Relaxed structures: In3PSb2

One point defect at a time was put into In3PSb2: Sb-on-P antisite; Sb vacancy (site 1 of 2); In-on-Sb antisite (site 1 of 2). The perfect cell has 24 atoms. Its lattice was held, and the atoms relaxed.

A neutral Sb-on-P antisite in In3PSb2 (P3m1), 24-atom cell, relaxed in PBE (VASP):
{"group": "P3m1", "cell": {"a": 9.067, "c": 11.134}, "sites": [["In", "1a", 0, 0, 0.3308], ["In", "1b", "1/3", "2/3", 0.6497], ["In", "1c", "2/3", "1/3", 0.0105], ["In", "3d", 0.0005, 0.5002, 0.3531], ["In", "3d", 0.1674, 0.3348, 0.9975], ["In", "3d", 0.3523, 0.1762, 0.6538], ["P", "3d", 0.0001, 0.5, 0.5848], ["Sb", "1a", 0, 0, 0.5834], ["Sb", "1b", "1/3", "2/3", 0.9043], ["Sb", "1c", "2/3", "1/3", 0.2636], ["Sb", "3d", 0.1695, 0.3391, 0.2528], ["Sb", "3d", 0.3383, 0.1692, 0.9106]]}

A neutral Sb vacancy (site 1 of 2) in In3PSb2 (P3m1), 24-atom cell, relaxed in PBE (VASP):
{"group": "P3m1", "cell": {"a": 9.067, "c": 11.134}, "sites": [["In", "1a", 0, 0, 0.09], ["In", "1b", "1/3", "2/3", 0.3614], ["In", "1c", "2/3", "1/3", 0.6464], ["In", "3d", 0.0142, 0.5071, 0.9818], ["In", "3d", 0.1641, 0.3282, 0.6536], ["In", "3d", 0.3442, 0.1721, 0.3436], ["P", "1b", "1/3", "2/3", 0.5935], ["P", "3d", 0.33, 0.165, 0.5765], ["Sb", "1c", "2/3", "1/3", 0.9076], ["Sb", "3d", 0.0106, 0.5053, 0.2447], ["Sb", "3d", 0.149, 0.298, 0.9145]]}

A neutral In-on-Sb antisite (site 1 of 2) in In3PSb2 (P3m1), 24-atom cell, relaxed in PBE (VASP):
{"group": "P3m1", "cell": {"a": 9.067, "c": 11.134}, "sites": [["In", "1a", 0, 0, 0.2461], ["In", "1a", 0, 0, 0.9982], ["In", "1b", "1/3", "2/3", 0.3478], ["In", "1c", "2/3", "1/3", 0.6544], ["In", "3d", 0.0022, 0.5011, 0.9988], ["In", "3d", 0.1685, 0.337, 0.648], ["In", "3d", 0.331, 0.1655, 0.3589], ["P", "1b", "1/3", "2/3", 0.579], ["P", "3d", 0.3353, 0.1677, 0.5888], ["Sb", "1c", "2/3", "1/3", 0.911], ["Sb", "3d", 0.1663, 0.3327, 0.9043], ["Sb", "3d", 0.5009, 0.0017, 0.2557]]}
